Relaxed structures: MoCo2Ti

The crystal structure of MoCo2Ti at 10 GPa was changed from I4/mmm to P4/mmm or I-4m2. The composition was held, and the atoms and the lattice relaxed at 10 GPa within each structure's symmetry.

MoCo2Ti (P4/mmm), at 10 GPa, relaxed in r2SCAN (VASP):
{"group": "P4/mmm", "cell": {"a": 3.735, "c": 3.501}, "sites": [["Co", "2e", 0, 0.5, 0.5], ["Mo", "1a", 0, 0, 0], ["Ti", "1c", 0.5, 0.5, 0]]}

MoCo2Ti (P4/mmm), at 10 GPa, relaxed in PBEsol (VASP):
{"group": "P4/mmm", "cell": {"a": 3.709, "c": 3.483}, "sites": [["Co", "2e", 0, 0.5, 0.5], ["Mo", "1a", 0, 0, 0], ["Ti", "1c", 0.5, 0.5, 0]]}

MoCo2Ti (I-4m2), at 10 GPa, relaxed in r2SCAN (VASP):
{"group": "I-4m2", "cell": {"a": 3.551, "c": 7.774}, "sites": [["Co", "2b", 0, 0, 0.5], ["Co", "2d", 0, 0.5, 0.75], ["Mo", "2a", 0, 0, 0], ["Ti", "2c", 0, 0.5, 0.25]]}

MoCo2Ti (I-4m2), at 10 GPa, relaxed in PBEsol (VASP):
{"group": "I-4m2", "cell": {"a": 3.545, "c": 7.654}, "sites": [["Co", "2b", 0, 0, 0.5], ["Co", "2d", 0, 0.5, 0.75], ["Mo", "2a", 0, 0, 0], ["Ti", "2c", 0, 0.5, 0.25]]}
